Relaxed structures: Cd2Mn2SeTe3

Biaxial strain was applied to Cd2Mn2SeTe3 in the (001) plane. Positive strain is tensile. Indices refer to the conventional cell of the ordered crystal (Cm). The atoms and the rest of the lattice relaxed, so that the only stress is the imposed one.

Cd2Mn2SeTe3 (Cm), +1.5% biaxial strain in the (001) plane, spin-polarized, relaxed in PBEsol (GPAW):
{"group": "Cm", "cell": {"a": 14.774, "b": 4.508, "c": 7.555, "beta": 101.44}, "sites": [["Cd", "2a", 0.0041, 0, 0.0131], ["Cd", "2a", 0.5, 0, 0.4884], ["Mn", "2a", 0.2387, 0.5, 0.2483], ["Mn", "2a", 0.255, 0, 0.7528], ["Se", "2a", 0.0663, 0.5, 0.1867], ["Te", "2a", 0.0699, 0, 0.6894], ["Te", "2a", 0.3059, 0, 0.4285], ["Te", "2a", 0.3101, 0.5, 0.9427]]}

Cd2Mn2SeTe3 (Cm), +3% biaxial strain in the (001) plane, spin-polarized, relaxed in PBEsol (GPAW):
{"group": "Cm", "cell": {"a": 14.994, "b": 4.574, "c": 7.436, "beta": 102.75}, "sites": [["Cd", "2a", 0.0039, 0, 0.0134], ["Cd", "2a", 0.4993, 0, 0.4883], ["Mn", "2a", 0.238, 0.5, 0.249], ["Mn", "2a", 0.2544, 0, 0.7543], ["Se", "2a", 0.0667, 0.5, 0.1859], ["Te", "2a", 0.0704, 0, 0.6885], ["Te", "2a", 0.3064, 0, 0.4278], ["Te", "2a", 0.311, 0.5, 0.9427]]}

Cd2Mn2SeTe3 (Cm), +4.5% biaxial strain in the (001) plane, spin-polarized, relaxed in PBEsol (GPAW):
{"group": "Cm", "cell": {"a": 15.215, "b": 4.641, "c": 7.317, "beta": 104.17}, "sites": [["Cd", "2a", 0.0012, 0.5, 0.5117], ["Cd", "2a", 0.4964, 0.5, 0.9861], ["Mn", "2a", 0.2461, 0.5, 0.2445], ["Mn", "2a", 0.2626, 0, 0.7506], ["Se", "2a", 0.4329, 0, 0.8147], ["Te", "2a", 0.1883, 0, 0.0573], ["Te", "2a", 0.1932, 0.5, 0.5731], ["Te", "2a", 0.4292, 0.5, 0.3121]]}

Cd2Mn2SeTe3 (Cm), +4.5% biaxial strain in the (001) plane, other dimensions held, spin-polarized, relaxed in PBEsol (GPAW):
{"group": "Cm", "cell": {"a": 15.21, "b": 4.641, "c": 7.688, "beta": 100.7}, "sites": [["Cd", "2a", 0.0002, 0.5, 0.4894], ["Cd", "2a", 0.004, 0, 0.0136], ["Mn", "2a", 0.2385, 0.5, 0.2493], ["Mn", "2a", 0.2536, 0, 0.7534], ["Se", "2a", 0.0672, 0.5, 0.1867], ["Te", "2a", 0.0696, 0, 0.6878], ["Te", "2a", 0.3064, 0, 0.4286], ["Te", "2a", 0.3105, 0.5, 0.9412]]}
